Crystal record: MgWS4 (P2/c)

MgWS4 was modelled from MgWO4 (P2/c) by replacing O by S.

r2SCAN: meta-GGA DFT, gave the structure
HSE06: hybrid DFT, relaxed for itself
PBEsol: plane-wave DFT, relaxed for itself
PET-OMAD-S: machine-learned potential, relaxed for itself

Computing times, on virtual CPUs of a shared AMD EPYC server
Method | k-points | One run
r2SCAN | 5×4×5 | 63 s on 1 CPU
PBEsol | 5×4×5 | 52 s on 1 CPU
r2SCANh | 3×3×3 | 43 s on 2 CPUs
HSE06 | 5×4×5 | 59 s on 4 CPUs
PET-OMAD-S | n/a | under 1 s on 1 CPU
One run is the wall time to compute the 12-atom cell from scratch, at fixed geometry with those k-points, plus any analysis of its bands, orbitals and charges, which differs between methods. Semilocal runs correct the energies, forces and stresses of r2SCANh for a coarse k-mesh, and a single run's time leaves them out.

Spin-orbit coupling is left out of the properties listed below, though the crystal holds W. The formation energy's elemental references include the S8 molecule.

The crystal is monoclinic (P2/c). Its primitive cell in POSCAR format:
MgWS4
1.0
5.7073 0 0.0114
0 7.1751 0
-0.0851 0 6.0081
S Mg W
8 2 2
Direct
0.2413 0.1234 0.1065
0.7587 0.8766 0.8935
0.7587 0.1234 0.3935
0.2413 0.8766 0.6065
0.279 0.403 0.566
0.721 0.597 0.434
0.721 0.403 0.934
0.279 0.597 0.066
0 0.1777 0.75
0 0.8223 0.25
0.5 0.6758 0.75
0.5 0.3242 0.25

Mg has 6 S at 2.53 to 2.71 Å; W has 6 S at 2.23 to 2.57 Å.

At 0 K, r2SCAN finds no imaginary vibration at the zone centre.

Property | Method and value
Band gap (eV) | r2SCAN gives 0.08, HSE06 gives 0.40, PBEsol gives 0.00
Formation energy (eV/atom) | r2SCAN gives −0.784, HSE06 gives −0.647, PBEsol gives −0.666
Volume per atom (Å³) | r2SCAN gives 20.50, HSE06 gives 20.43, PBEsol gives 20.00, PET-OMAD-S gives 20.04
Bulk modulus (GPa) | PBEsol gives 67, PET-OMAD-S gives 65
Harmonic-mean electron mass (m_e) | HSE06 gives 0.316
Harmonic-mean hole mass (m_e) | HSE06 gives 0.49
Shear modulus (GPa) | PBEsol gives 18, PET-OMAD-S gives 19